Relaxed structures: InAlP2

In InAlP2, one Al atom in 8 was replaced by Si, Ge or Cd. All runs used one cell of 32 atoms, in which the atoms and the lattice relaxed.

InAlP2 (P-4m2), relaxed in PBE (VASP):
{"group": "P-4m2", "cell": {"a": 4.043, "c": 5.732}, "sites": [["Al", "1a", 0, 0, 0], ["In", "1c", 0.5, 0.5, 0.5], ["P", "2g", 0, 0.5, 0.7731]]}

Si substituting for Al in InAlP2 (P-4m2), 1 in 8, spin-polarized, relaxed in PBE (VASP):
{"group": "I-42m", "cell": {"a": 11.405, "c": 11.502}, "sites": [["Al", "2b", 0, 0, 0.5], ["Al", "4c", 0, 0.5, 0], ["Al", "8i", 0.2489, 0.2489, 0.9985], ["In", "16j", 0.0013, 0.2495, 0.7498], ["P", "8i", 0.121, 0.121, 0.1105], ["P", "8i", 0.1259, 0.1259, 0.6123], ["P", "16j", 0.1249, 0.3749, 0.3863], ["Si", "2a", 0, 0, 0]]}

Ge substituting for Al in InAlP2 (P-4m2), 1 in 8, relaxed in PBE (VASP):
{"group": "I-42m", "cell": {"a": 11.477, "c": 11.485}, "sites": [["Al", "2b", 0, 0, 0.5], ["Al", "4c", 0, 0.5, 0], ["Al", "8i", 0.2486, 0.2486, 0.5001], ["Ge", "2a", 0, 0, 0], ["In", "16j", 0.0005, 0.2512, 0.7492], ["P", "8i", 0.1243, 0.1243, 0.6139], ["P", "8i", 0.1286, 0.1286, 0.1166], ["P", "16j", 0.1246, 0.3748, 0.8872]]}

Cd substituting for Al in InAlP2 (P-4m2), 1 in 8, relaxed in PBE (VASP):
{"group": "I-42m", "cell": {"a": 11.494, "c": 11.504}, "sites": [["Al", "2b", 0, 0, 0.5], ["Al", "4c", 0, 0.5, 0], ["Al", "8i", 0.2471, 0.2471, 0.5021], ["Cd", "2a", 0, 0, 0], ["In", "16j", 0.0012, 0.2517, 0.2505], ["P", "8i", 0.1229, 0.1229, 0.6153], ["P", "8i", 0.1333, 0.1333, 0.1197], ["P", "16j", 0.1242, 0.3745, 0.8879]]}
